Crystal record: Ca3Mg4Y2 (P-3m1)

The starting structure is a calculated one from the Alexandria database (agm005631335).

We optimised the atoms and lattice with plane-wave r2SCAN in our DFT code, keeping the symmetry. We then ran the hybrid HSE06 (our DFT code) on the result. For comparison we relaxed it with PBEsol (our DFT code) and the machine-learned potential PET-OMAD-S.

Computing times, on virtual CPUs of a shared AMD EPYC server
Method | k-points | One run
r2SCAN (our DFT code) | 6×6×3 | 44 s on 1 CPU
r2SCAN (VASP) | 6×6×3 | not given
PBEsol (our DFT code) | 6×6×3 | 21 s on 1 CPU
r2SCAN+SOC (our DFT code) | 6×6×3 | 30 s on 2 CPUs
MS-B86bl (VASP) | 6×6×3 | not given
HSE06 (our DFT code) | 6×6×3 | 43 s on 4 CPUs
HISS (our DFT code) | 6×6×3 | 44 s on 4 CPUs
PET-OMAD-S | n/a | under 1 s on 1 CPU
One run is the wall time to compute the 9-atom cell from scratch, at fixed geometry with those k-points, plus any analysis of its bands, orbitals and charges, which differs between methods.

HSE06 tends to make a metal's bands too wide and its moments too large, so a GGA is often nearer to measurement. The density of states is a broadened average over interpolated bands, and can be 20% or more from the value at the Fermi level itself.

The crystal is trigonal (P-3m1). Its primitive cell in extended XYZ format, in Å:
9
Lattice="5.5528 0 0 -2.7764 4.8088 0 0 0 10.3474" pbc="T T T"
Mg 0 0 3.471
Mg 0 0 6.877
Mg 0 3.206 1.111
Mg 2.776 1.603 9.236
Ca 0 0 0
Ca 0 3.206 4.382
Ca 2.776 1.603 5.965
Y 0 3.206 8.211
Y 2.776 1.603 2.136

At 0 K, PBEsol finds no imaginary vibration at the zone centre.

Formation energy (eV/atom): r2SCAN gives −0.033, PBEsol gives −0.025, PET-OMAD-S gives −0.028
Volume per atom (Å³): r2SCAN gives 30.70, PBEsol gives 29.55, PET-OMAD-S gives 29.37
Bulk modulus (GPa): PBEsol gives 32, PET-OMAD-S gives 30
Density of states at E_F (states/eV per atom): r2SCAN gives 0.87, HSE06 gives 0.68, PBEsol gives 1.02
Shear modulus (GPa): PBEsol gives 16, PET-OMAD-S gives 15
Debye temperature from elasticity (K): PBEsol gives 277, PET-OMAD-S gives 267
Highest phonon at Γ (cm⁻¹): PBEsol gives 217, PET-OMAD-S gives 215

It has no band gap in r2SCAN. It has none in HSE06 or HISS either.